Relaxed structures: InAlPSb

One point defect at a time was put into InAlPSb: Sb-on-P antisite; Al-on-Sb antisite; P-on-Sb antisite. The perfect cell has 36 atoms. Its lattice was held, and the atoms relaxed.

A neutral Sb-on-P antisite in InAlPSb (P3m1), 36-atom cell, relaxed in r2SCAN:
{"group": "R3m", "cell": {"a": 12.651, "c": 21.242}, "sites": [["Al", "9b", 0.2136, 0.4272, 0.5644], ["Al", "9b", 0.2218, 0.4436, 0.9004], ["Al", "9b", 0.2221, 0.111, 0.5669], ["In", "3a", 0, 0, 0.0609], ["In", "3a", 0, 0, 0.3835], ["In", "3a", 0, 0, 0.7187], ["In", "18c", 0.0001, 0.3342, 0.7165], ["P", "3a", 0, 0, 0.2629], ["P", "3a", 0, 0, 0.5973], ["P", "18c", 0.0039, 0.3342, 0.263], ["Sb", "3a", 0, 0, 0.9309], ["Sb", "9b", 0.2196, 0.4392, 0.7766], ["Sb", "9b", 0.2209, 0.4417, 0.4401], ["Sb", "9b", 0.222, 0.111, 0.4413]]}

A neutral Sb-on-P antisite in InAlPSb (P3m1), 36-atom cell, relaxed in PBEsol:
{"group": "R3m", "cell": {"a": 12.605, "c": 21.117}, "sites": [["Al", "9b", 0.2133, 0.4267, 0.5649], ["Al", "9b", 0.2218, 0.1109, 0.5676], ["Al", "9b", 0.2218, 0.4437, 0.901], ["In", "3a", 0, 0, 0.061], ["In", "3a", 0, 0, 0.3829], ["In", "3a", 0, 0, 0.7185], ["In", "18c", 0.0001, 0.3344, 0.7161], ["P", "3a", 0, 0, 0.2624], ["P", "3a", 0, 0, 0.5972], ["P", "18c", 0.0039, 0.334, 0.2627], ["Sb", "3a", 0, 0, 0.9306], ["Sb", "9b", 0.2194, 0.4387, 0.7766], ["Sb", "9b", 0.2208, 0.4416, 0.44], ["Sb", "9b", 0.2217, 0.1109, 0.4414]]}

A neutral Al-on-Sb antisite in InAlPSb (P3m1), 36-atom cell, relaxed in r2SCAN:
{"group": "R3m", "cell": {"a": 12.651, "c": 21.242}, "sites": [["Al", "3a", 0, 0, 0.1197], ["Al", "3a", 0, 0, 0.3384], ["Al", "3a", 0, 0, 0.4569], ["Al", "3a", 0, 0, 0.79], ["Al", "18c", 0.0005, 0.3325, 0.4558], ["In", "9b", 0.0997, 0.1995, 0.2696], ["In", "9b", 0.1083, 0.5542, 0.6066], ["In", "9b", 0.1094, 0.5547, 0.2742], ["P", "9b", 0.11, 0.555, 0.1544], ["P", "9b", 0.1101, 0.5551, 0.4855], ["P", "9b", 0.1111, 0.5555, 0.8165], ["Sb", "3a", 0, 0, 0.6647], ["Sb", "3a", 0, 0, 0.9948], ["Sb", "18c", 0.0038, 0.3284, 0.3301]]}

A neutral Al-on-Sb antisite in InAlPSb (P3m1), 36-atom cell, relaxed in PBEsol:
{"group": "R3m", "cell": {"a": 12.605, "c": 21.117}, "sites": [["Al", "3a", 0, 0, 0.1191], ["Al", "3a", 0, 0, 0.3404], ["Al", "3a", 0, 0, 0.4593], ["Al", "3a", 0, 0, 0.7907], ["Al", "18c", 0.0007, 0.3326, 0.4562], ["In", "9b", 0.0979, 0.1958, 0.2682], ["In", "9b", 0.1072, 0.5536, 0.6066], ["In", "9b", 0.1085, 0.5543, 0.2748], ["P", "9b", 0.1099, 0.5549, 0.4853], ["P", "9b", 0.11, 0.555, 0.1548], ["P", "9b", 0.111, 0.222, 0.1487], ["Sb", "3a", 0, 0, 0.6649], ["Sb", "3a", 0, 0, 0.9939], ["Sb", "18c", 0.0051, 0.3272, 0.3299]]}

A neutral P-on-Sb antisite in InAlPSb (P3m1), 36-atom cell, relaxed in r2SCAN:
{"group": "R3m", "cell": {"a": 12.651, "c": 21.242}, "sites": [["Al", "3a", 0, 0, 0.1233], ["Al", "3a", 0, 0, 0.4451], ["Al", "3a", 0, 0, 0.7885], ["Al", "18c", 0.0017, 0.3348, 0.7891], ["In", "9b", 0.1042, 0.2084, 0.2786], ["In", "9b", 0.1102, 0.2204, 0.6037], ["In", "9b", 0.1106, 0.2213, 0.9395], ["P", "3a", 0, 0, 0.3303], ["P", "9b", 0.1099, 0.2198, 0.1559], ["P", "9b", 0.1104, 0.2209, 0.4825], ["P", "9b", 0.1109, 0.2219, 0.8188], ["Sb", "3a", 0, 0, 0.6631], ["Sb", "3a", 0, 0, 0.9979], ["Sb", "18c", 0.0001, 0.3336, 0.9966]]}

A neutral P-on-Sb antisite in InAlPSb (P3m1), 36-atom cell, relaxed in PBEsol:
{"group": "R3m", "cell": {"a": 12.605, "c": 21.117}, "sites": [["Al", "3a", 0, 0, 0.1239], ["Al", "3a", 0, 0, 0.4451], ["Al", "3a", 0, 0, 0.7891], ["Al", "18c", 0.0018, 0.3349, 0.7897], ["In", "9b", 0.1042, 0.2085, 0.2786], ["In", "9b", 0.1101, 0.2202, 0.6032], ["In", "9b", 0.1107, 0.2213, 0.9393], ["P", "3a", 0, 0, 0.33], ["P", "9b", 0.1099, 0.2199, 0.156], ["P", "9b", 0.1104, 0.2208, 0.4819], ["P", "9b", 0.1109, 0.2219, 0.8186], ["Sb", "3a", 0, 0, 0.6632], ["Sb", "3a", 0, 0, 0.998], ["Sb", "18c", 0, 0.333, 0.6633]]}
